Relaxed structures: ZrTiPd2Cu2In2

In ZrTiPd2Cu2In2, every Pd atom was replaced by Co, Ni or Pt. Each began in the structure of ZrTiPd2Cu2In2, and the atoms and the lattice relaxed within its symmetry.

ZrTiPd2Cu2In2 (P-4m2), relaxed in SG4 (VASP):
{"group": "P-4m2", "cell": {"a": 4.484, "c": 6.42}, "sites": [["Cu", "2g", 0, 0.5, 0.7359], ["In", "1b", 0.5, 0.5, 0], ["In", "1d", 0, 0, 0.5], ["Pd", "2g", 0, 0.5, 0.2598], ["Ti", "1c", 0.5, 0.5, 0.5], ["Zr", "1a", 0, 0, 0]]}

ZrTiCo2Cu2In2 (P-4m2), relaxed in PBEsol (our DFT code):
{"group": "P-4m2", "cell": {"a": 4.354, "c": 6.205}, "sites": [["Co", "2g", 0, 0.5, 0.2642], ["Cu", "2g", 0, 0.5, 0.7347], ["In", "1b", 0.5, 0.5, 0], ["In", "1d", 0, 0, 0.5], ["Ti", "1c", 0.5, 0.5, 0.5], ["Zr", "1a", 0, 0, 0]]}

ZrTiNi2Cu2In2 (P-4m2), relaxed in PBEsol (our DFT code):
{"group": "P-4m2", "cell": {"a": 4.368, "c": 6.219}, "sites": [["Cu", "2g", 0, 0.5, 0.7355], ["In", "1b", 0.5, 0.5, 0], ["In", "1d", 0, 0, 0.5], ["Ni", "2g", 0, 0.5, 0.2621], ["Ti", "1c", 0.5, 0.5, 0.5], ["Zr", "1a", 0, 0, 0]]}

ZrTiPt2Cu2In2 (P-4m2), unstable to distortion according to a learned potential, relaxed in PBEsol (our DFT code):
{"group": "P-4m2", "cell": {"a": 4.494, "c": 6.434}, "sites": [["Cu", "2g", 0, 0.5, 0.7301], ["In", "1b", 0.5, 0.5, 0], ["In", "1d", 0, 0, 0.5], ["Pt", "2g", 0, 0.5, 0.2588], ["Ti", "1c", 0.5, 0.5, 0.5], ["Zr", "1a", 0, 0, 0]]}

ZrTiPt2Cu2In2 (P-4m2), unstable to distortion according to a learned potential, relaxed in SG4 (VASP):
{"group": "P-4m2", "cell": {"a": 4.497, "c": 6.427}, "sites": [["Cu", "2g", 0, 0.5, 0.7306], ["In", "1b", 0.5, 0.5, 0], ["In", "1d", 0, 0, 0.5], ["Pt", "2g", 0, 0.5, 0.2588], ["Ti", "1c", 0.5, 0.5, 0.5], ["Zr", "1a", 0, 0, 0]]}

ZrTiPt2Cu2In2 (P-4m2), unstable to distortion according to a learned potential, relaxed in HSE06 (our DFT code):
{"group": "P-4m2", "cell": {"a": 4.531, "c": 6.44}, "sites": [["Cu", "2g", 0, 0.5, 0.7292], ["In", "1b", 0.5, 0.5, 0], ["In", "1d", 0, 0, 0.5], ["Pt", "2g", 0, 0.5, 0.2585], ["Ti", "1c", 0.5, 0.5, 0.5], ["Zr", "1a", 0, 0, 0]]}

ZrTiNi2Cu2In2 (P-4m2), held on the lattice of ZrTiPd2Cu2In2, relaxed in r2SCAN (our DFT code):
{"group": "P-4m2", "cell": {"a": 4.509, "c": 6.459}, "sites": [["Cu", "2g", 0, 0.5, 0.7332], ["In", "1b", 0.5, 0.5, 0], ["In", "1d", 0, 0, 0.5], ["Ni", "2g", 0, 0.5, 0.2636], ["Ti", "1c", 0.5, 0.5, 0.5], ["Zr", "1a", 0, 0, 0]]}

ZrTiNi2Cu2In2 (P-4m2), held on the lattice of ZrTiPd2Cu2In2, relaxed in PBEsol (our DFT code):
{"group": "P-4m2", "cell": {"a": 4.479, "c": 6.417}, "sites": [["Cu", "2g", 0, 0.5, 0.7345], ["In", "1b", 0.5, 0.5, 0], ["In", "1d", 0, 0, 0.5], ["Ni", "2g", 0, 0.5, 0.2627], ["Ti", "1c", 0.5, 0.5, 0.5], ["Zr", "1a", 0, 0, 0]]}
